Computed properties of Sc2GaSb (Cmcm)

This crystal was derived from Sc2SnSb (Cmcm) by replacing Sn by Ga.

How was it computed?
We optimised the atoms and lattice with plane-wave r2SCAN, keeping the symmetry. For comparison we relaxed it with PBEsol and the machine-learned potential MACE-MPA-0.

Computing times, on virtual CPUs of a shared AMD EPYC server
Method | k-points | One run
r2SCAN | 9×9×9 | 1.7 min on 1 CPU
PBEsol | 9×9×9 | 67 s on 1 CPU
r2SCAN+SOC | 9×9×9 | 1.7 min on 4 CPUs
MACE-MPA-0 | n/a | under 1 s on 1 CPU
One run is the wall time to compute the 8-atom cell from scratch, at fixed geometry with those k-points, plus any analysis of its bands, orbitals and charges, which differs between methods.

The density of states is a broadened average over interpolated bands, and can be 20% or more from the value at the Fermi level itself.

Where are the atoms?
The crystal is orthorhombic, Cmcm (No. 63), with a = 4.155 Å, b = 21.856 Å, c = 4.024 Å. Its sites are Sc 4c (0, 0.0583, 3/4), 4c (0, 0.6761, 1/4); Ga 4c (0, 0.5379, 1/4); Sb 4c (0, 0.1882, 3/4).

What does the calculation predict?
Property | r2SCAN | PBEsol | MACE-MPA-0
Formation energy (eV/atom) | −0.886 | −0.786 | −0.741
Volume per atom (Å³) | 22.84 | 21.97 | 23.07
Bulk modulus (GPa) | 71 | 73 | 61
Density of states at E_F (states/eV per atom) | 0.42 | 0.52 | n/a
Shear modulus (GPa) | 44 | 40 | 38
Debye temperature from elasticity (K) | 340 | 322 | 317
Highest phonon at Γ (cm⁻¹) | n/a | 249 | 228

It has no band gap in r2SCAN, and the states at the Fermi level are mainly Sc d.

What is known of its stability?
At 0 K, PBEsol finds no imaginary vibration at the zone centre.